Relaxed structures: ReFe3

Films of ReFe3 were cut with (0001), (10-10) or (10-11) faces. Each has the bulk's composition, and bare surfaces. Indices refer to the conventional cell of the ordered crystal (P63/mmc). On the hexagonal axes of the simpler crystal in which Fe and Re aren't told apart, (0001) is of the type {0001}, (10-10) is of the type {10-10} and (10-11) is of the type {10-12}. The in-plane lattice was held at the bulk's, and all atoms relaxed.

The (10-10) surface of ReFe3 (P63/mmc), 8.7 Å film, relaxed in PBEsol (doubtful):
16
Lattice="5.0279 0 0 0 4.0071 0 0 0 20.257" pbc="T T F"
Re 0 3.005 6.613
Fe 2.514 3.005 6.632
Fe 1.298 1.002 7.245
Fe 3.73 1.002 7.245
Fe 1.284 3.005 8.653
Fe 3.744 3.005 8.653
Re 0 1.002 9.366
Fe 2.514 1.002 9.367
Fe 0 3.005 10.89
Re 2.514 3.005 10.89
Fe 1.23 1.002 11.604
Fe 3.798 1.002 11.604
Fe 1.216 3.005 13.011
Fe 3.812 3.005 13.011
Fe 0 1.002 13.625
Re 2.514 1.002 13.644

The (10-11) surface of ReFe3 (P63/mmc), 8.8 Å film, relaxed in PBEsol (doubtful):
24
Lattice="5.0279 0 0 -2.5139 5.9175 0 0 0 21.3292" pbc="T T F"
Fe -1.301 3.312 6.653
Fe 1.301 3.312 6.653
Re 0 1.412 7.522
Fe 2.514 1.521 7.563
Fe 2.514 4.892 7.933
Re 0 4.963 7.928
Fe -1.279 3.05 8.931
Fe 1.279 3.05 8.931
Fe 1.285 0.653 9.453
Fe 3.742 0.653 9.453
Fe 0 4.687 10.389
Re 2.514 4.676 10.408
Re 0 2.222 10.921
Fe 2.514 2.211 10.941
Fe 1.285 0.327 11.876
Fe 3.742 0.327 11.876
Fe -1.235 3.848 12.399
Fe 1.235 3.848 12.399
Re 2.514 1.935 13.401
Fe 0 2.006 13.396
Fe 0 5.378 13.767
Re 2.514 5.486 13.807
Fe -1.213 3.586 14.676
Fe 1.213 3.586 14.676
